Relaxed structures: AlBNP

Biaxial strain was applied to AlBNP in the (0001) plane. Positive strain is tensile. Indices refer to the conventional cell of the ordered crystal (P-6m2). The atoms and the rest of the lattice relaxed, so that the only stress is the imposed one.

AlBNP (P-6m2), relaxed in PBE+D3(BJ) (VASP):
{"group": "P-6m2", "cell": {"a": 3.161, "c": 6.477}, "sites": [["Al", "1f", "2/3", "1/3", 0.5], ["B", "1a", 0, 0, 0], ["N", "1d", "1/3", "2/3", 0.5], ["P", "1e", "2/3", "1/3", 0]]}

AlBNP (P-6m2), -0.8% biaxial strain in the (0001) plane, relaxed in PBE+D3(BJ) (VASP):
{"group": "P-6m2", "cell": {"a": 3.135, "c": 6.49}, "sites": [["Al", "1f", "2/3", "1/3", 0.5], ["B", "1a", 0, 0, 0], ["N", "1d", "1/3", "2/3", 0.5], ["P", "1e", "2/3", "1/3", 0]]}

AlBNP (P-6m2), -1.6% biaxial strain in the (0001) plane, relaxed in PBE+D3(BJ) (VASP):
{"group": "P-6m2", "cell": {"a": 3.11, "c": 6.501}, "sites": [["Al", "1f", "2/3", "1/3", 0.5], ["B", "1a", 0, 0, 0], ["N", "1d", "1/3", "2/3", 0.5], ["P", "1e", "2/3", "1/3", 0]]}

AlBNP (P-6m2), -2.4% biaxial strain in the (0001) plane, relaxed in PBE+D3(BJ) (VASP):
{"group": "P-6m2", "cell": {"a": 3.085, "c": 6.511}, "sites": [["Al", "1f", "2/3", "1/3", 0.5], ["B", "1a", 0, 0, 0], ["N", "1d", "1/3", "2/3", 0.5], ["P", "1e", "2/3", "1/3", 0]]}

AlBNP (P-6m2), -2.4% biaxial strain in the (0001) plane, other dimensions held, relaxed in PBE+D3(BJ) (VASP):
{"group": "P-6m2", "cell": {"a": 3.085, "c": 6.477}, "sites": [["Al", "1f", "2/3", "1/3", 0.5], ["B", "1a", 0, 0, 0], ["N", "1d", "1/3", "2/3", 0.5], ["P", "1e", "2/3", "1/3", 0]]}
